Relaxed structures: NbN

In NbN, a fraction x of the N atoms was replaced by C. Every composition used one cell of 4 atoms with 2 of these sites, and the atoms and the lattice relaxed.

NbN (P-6m2), relaxed in r2SCAN (VASP):
{"group": "P-6m2", "cell": {"a": 2.953, "c": 2.876}, "sites": [["N", "1b", 0, 0, 0.5], ["Nb", "1e", "2/3", "1/3", 0]]}

NbN (started in P-6m2), relaxed in SOGGA (VASP):
{"group": "Amm2", "cell": {"a": 2.849, "b": 2.925, "c": 5.069}, "sites": [["N", "2b", 0.5, 0, 0.3333], ["Nb", "2a", 0, 0, 0]]}

Nb2CN (Imm2), relaxed in r2SCAN (VASP):
{"group": "Imm2", "cell": {"a": 3.003, "b": 5.721, "c": 5.203}, "sites": [["C", "2a", 0, 0, 0.3376], ["N", "2b", 0, 0.5, 0.3288], ["Nb", "4d", 0, 0.2511, 0.0001]]}

Nb2CN (Imm2), relaxed in SOGGA (VASP):
{"group": "Imm2", "cell": {"a": 2.971, "b": 5.681, "c": 5.147}, "sites": [["C", "2b", 0, 0.5, 0.6628], ["N", "2a", 0, 0, 0.6708], ["Nb", "4d", 0, 0.2494, 0.9999]]}

Nb2CN (Imm2), relaxed in PBEsol (SIESTA):
{"group": "Imm2", "cell": {"a": 2.983, "b": 5.702, "c": 5.17}, "sites": [["C", "2a", 0, 0, 0.3371], ["N", "2b", 0, 0.5, 0.3293], ["Nb", "4d", 0, 0.2507, 0.0001]]}

NbC (Amm2), relaxed in r2SCAN (VASP):
{"group": "Amm2", "cell": {"a": 2.864, "b": 3.057, "c": 5.297}, "sites": [["C", "2b", 0.5, 0, 0.3333], ["Nb", "2a", 0, 0, 0.0001]]}

NbC (Amm2), relaxed in SOGGA (VASP):
{"group": "Amm2", "cell": {"a": 2.854, "b": 3.017, "c": 5.225}, "sites": [["C", "2b", 0.5, 0, 0.3332], ["Nb", "2a", 0, 0, 0.0001]]}
